Relaxed structures: Fe2Co3

The amount of Al in Fe2Co3 was varied, by putting it in place of one Fe atom (site 1 of 4) in cells of 40 and 10 atoms. In each cell the atoms and the lattice relaxed.

Fe2Co3 (P3m1), spin-polarized, relaxed in PBEsol (doubtful):
{"group": "P3m1", "cell": {"a": 2.444, "c": 19.792}, "sites": [["Co", "1b", "1/3", "2/3", 0.0449], ["Co", "1b", "1/3", "2/3", 0.4533], ["Co", "1b", "1/3", "2/3", 0.8486], ["Co", "1c", "2/3", "1/3", 0.1457], ["Co", "1c", "2/3", "1/3", 0.3536], ["Co", "1c", "2/3", "1/3", 0.5544], ["Fe", "1b", "1/3", "2/3", 0.2491], ["Fe", "1b", "1/3", "2/3", 0.6541], ["Fe", "1c", "2/3", "1/3", 0.7499], ["Fe", "1c", "2/3", "1/3", 0.9465]]}

Fe2Co3 (P3m1), spin-polarized, relaxed in HSE06 (doubtful):
{"group": "P3m1", "cell": {"a": 2.594, "c": 21.196}, "sites": [["Co", "1b", "1/3", "2/3", 0.0519], ["Co", "1b", "1/3", "2/3", 0.4501], ["Co", "1b", "1/3", "2/3", 0.8466], ["Co", "1c", "2/3", "1/3", 0.1439], ["Co", "1c", "2/3", "1/3", 0.3511], ["Co", "1c", "2/3", "1/3", 0.5543], ["Fe", "1b", "1/3", "2/3", 0.2451], ["Fe", "1b", "1/3", "2/3", 0.6535], ["Fe", "1c", "2/3", "1/3", 0.7537], ["Fe", "1c", "2/3", "1/3", 0.9498]]}

Al substituting for Fe (site 1 of 4) in Fe2Co3 (P3m1), 6.25% Al, spin-polarized, relaxed in PBEsol (doubtful):
{"group": "P3m1", "cell": {"a": 4.904, "c": 19.879}, "sites": [["Al", "1a", 0, 0, 0.2512], ["Co", "1a", 0, 0, 0.0468], ["Co", "1a", 0, 0, 0.4549], ["Co", "1a", 0, 0, 0.8456], ["Co", "1c", "2/3", "1/3", 0.147], ["Co", "1c", "2/3", "1/3", 0.355], ["Co", "1c", "2/3", "1/3", 0.5547], ["Co", "3d", 0.1669, 0.3337, 0.1466], ["Co", "3d", 0.1669, 0.3337, 0.5543], ["Co", "3d", 0.1672, 0.3344, 0.3555], ["Co", "3d", 0.5, 0, 0.0483], ["Co", "3d", 0.5, 0.0001, 0.8452], ["Co", "3d", 0.5001, 0.0001, 0.4537], ["Fe", "1a", 0, 0, 0.6528], ["Fe", "1c", "2/3", "1/3", 0.7477], ["Fe", "1c", "2/3", "1/3", 0.9444], ["Fe", "3d", 0.0036, 0.5018, 0.2511], ["Fe", "3d", 0.1667, 0.3333, 0.7477], ["Fe", "3d", 0.1667, 0.3335, 0.9447], ["Fe", "3d", 0.5001, 0.0001, 0.6529]]}

Al substituting for Fe (site 1 of 4) in Fe2Co3 (P3m1), 6.25% Al, spin-polarized, relaxed in r2SCAN (doubtful):
{"group": "P3m1", "cell": {"a": 4.976, "c": 21.032}, "sites": [["Al", "1a", 0, 0, 0.2503], ["Co", "1a", 0, 0, 0.0563], ["Co", "1a", 0, 0, 0.4478], ["Co", "1a", 0, 0, 0.8519], ["Co", "1c", "2/3", "1/3", 0.1491], ["Co", "1c", "2/3", "1/3", 0.3525], ["Co", "1c", "2/3", "1/3", 0.5429], ["Co", "3d", 0.0001, 0.5001, 0.4457], ["Co", "3d", 0.0001, 0.5001, 0.8521], ["Co", "3d", 0.0005, 0.5003, 0.0566], ["Co", "3d", 0.1666, 0.3331, 0.3518], ["Co", "3d", 0.1673, 0.3345, 0.5433], ["Co", "3d", 0.1674, 0.3348, 0.1498], ["Fe", "1a", 0, 0, 0.6446], ["Fe", "1c", "2/3", "1/3", 0.75], ["Fe", "1c", "2/3", "1/3", 0.9551], ["Fe", "3d", 0.0046, 0.5023, 0.2509], ["Fe", "3d", 0.1666, 0.3332, 0.7494], ["Fe", "3d", 0.1666, 0.3333, 0.9546], ["Fe", "3d", 0.5002, 0.0004, 0.6456]]}

Al substituting for Fe (site 1 of 4) in Fe2Co3 (P3m1), 25% Al, spin-polarized, relaxed in PBEsol (doubtful):
10
Lattice="2.4874 0 0 -1.2437 2.1541 0 0 0 19.4742" pbc="T T T"
Co 0 1.436 0.91
Co 1.244 0.718 2.858
Al 0 1.436 4.846
Co 1.244 0.718 6.851
Co 0 1.436 8.788
Co 1.244 0.718 10.756
Fe 0 1.436 12.727
Fe 1.244 0.718 14.61
Co 0 1.436 16.551
Fe 1.244 0.718 18.474

Al substituting for Fe (site 1 of 4) in Fe2Co3 (P3m1), 25% Al, spin-polarized, relaxed in r2SCAN (doubtful):
10
Lattice="2.5265 0 0 -1.2633 2.188 0 0 0 20.6989" pbc="T T T"
Co 0 1.459 1.207
Co 1.263 0.729 3.146
Al 0 1.459 5.226
Co 1.263 0.729 7.286
Co 0 1.459 9.236
Co 1.263 0.729 11.206
Fe 0 1.459 13.314
Fe 1.263 0.729 15.486
Co 0 1.459 17.623
Fe 1.263 0.729 19.766

Al substituting for Fe (site 1 of 4) in Fe2Co3 (P3m1), 25% Al, spin-polarized, relaxed in HSE06 (doubtful):
10
Lattice="2.6278 0 0 -1.3139 2.2758 0 0 0 20.5675" pbc="T T T"
Co 0 1.517 0.988
Co 1.314 0.759 3.092
Al 0 1.517 5.072
Co 1.314 0.759 7.164
Co 0 1.517 9.175
Co 1.314 0.759 11.367
Fe 0 1.517 13.41
Fe 1.314 0.759 15.504
Co 0 1.517 17.465
Fe 1.314 0.759 19.601
